Computed properties of CuPTe3 (Cmc21)

This crystal was modelled from CuAsTe3 (Cmc21) by replacing As by P.

Method
The geometry is from PBEsol (our DFT code, 420 eV cutoff) under symmetry constraints. Values from the hybrid HSE06 (our DFT code) and the machine-learned potential MACE-MPA-0 follow a separate relaxation.

Computing times, on virtual CPUs of a shared AMD EPYC server
Method | k-points | One run
PBEsol (our DFT code) | 8×5×8 | 2.3 min on 1 CPU
HSE06 (our DFT code) | 8×5×8 | 93 s on 16 CPUs
MACE-MPA-0 | n/a | under 1 s on 1 CPU
One run is the wall time to compute the 10-atom cell from scratch, at fixed geometry with those k-points, plus any analysis of its bands, orbitals and charges, which differs between methods.

A machine-learned potential finds that this structure, once disturbed, distorts and gains at least 15 meV per atom. The formation energy's elemental references include orthorhombic P. HSE06 tends to make a metal's bands too wide and its moments too large, so a GGA is often nearer to measurement. The density of states is a broadened average over interpolated bands, and can be 20% or more from the value at the Fermi level itself.

Structure
The crystal is orthorhombic (Cmc21). Its primitive cell in POSCAR format:
CuPTe3
1.0
4.133 0 0
0 0 6.8296
2.0665 -9.1063 0
Cu P Te
2 2 6
Direct
0.0553 0.5016 0.8893
0.9447 0.0016 0.1107
0.3352 0.5328 0.3297
0.6648 0.0328 0.6703
0.0738 0.1353 0.8525
0.9262 0.6353 0.1475
0.2632 0.8927 0.4737
0.7368 0.3927 0.5263
0.3851 0.1427 0.2298
0.6149 0.6427 0.7702

Properties
Method | Formation energy (eV/atom) | Volume per atom (Å³) | Density of states at E_F (states/eV per atom) | Highest phonon at Γ (cm⁻¹)
PBEsol | 0.122 | 25.70 | 0.18 | 237
HSE06 | 0.108 | 26.57 | 0.05 | n/a
MACE-MPA-0 | 0.088 | 27.10 | n/a | 205

It has no band gap in PBEsol. It has none in HSE06 either. r2SCAN in the program VASP has no result, as its relaxation didn't settle in 14 steps. The hybrid HISS in our DFT code has no result, as its relaxation didn't settle in 14 steps.

Stability
At 0 K, PBEsol finds a vibration that is very soft or unstable. In PBEsol it is unstable against its elements.